Relaxed structures: Fe2O3

A uniaxial stress strained Fe2O3 along [1-100]. Positive strain is tensile. The atoms and the rest of the lattice relaxed, so that the only stress is the imposed one.

Fe2O3 (R-3c), +0.5% uniaxial strain along [1-100], spin-polarized, relaxed in PBE:
{"group": "C2/c", "cell": {"a": 8.308, "b": 4.747, "c": 5.241, "beta": 122.17}, "sites": [["Fe", "8f", 0.094, 0.2499, 0.0364], ["O", "4e", 0, 0.4357, 0.25], ["O", "8f", 0.1574, 0.0935, 0.7535]]}

Fe2O3 (R-3c), +1% uniaxial strain along [1-100], spin-polarized, relaxed in PBE:
{"group": "C2/c", "cell": {"a": 8.349, "b": 4.733, "c": 5.249, "beta": 122.42}, "sites": [["Fe", "8f", 0.0934, 0.2499, 0.0365], ["O", "4e", 0, 0.4351, 0.25], ["O", "8f", 0.1578, 0.0938, 0.7553]]}

Fe2O3 (R-3c), +1.5% uniaxial strain along [1-100], spin-polarized, relaxed in PBE:
{"group": "C2/c", "cell": {"a": 8.39, "b": 4.722, "c": 5.254, "beta": 122.63}, "sites": [["Fe", "8f", 0.0931, 0.2499, 0.0366], ["O", "4e", 0, 0.4347, 0.25], ["O", "8f", 0.158, 0.094, 0.7565]]}

Fe2O3 (R-3c), +1.5% uniaxial strain along [1-100], other dimensions held, spin-polarized, relaxed in PBE:
{"group": "C2/c", "cell": {"a": 8.39, "b": 4.773, "c": 5.244, "beta": 122.23}, "sites": [["Fe", "8f", 0.0941, 0.2498, 0.0367], ["O", "4e", 0, 0.4364, 0.25], ["O", "8f", 0.1572, 0.0943, 0.7538]]}
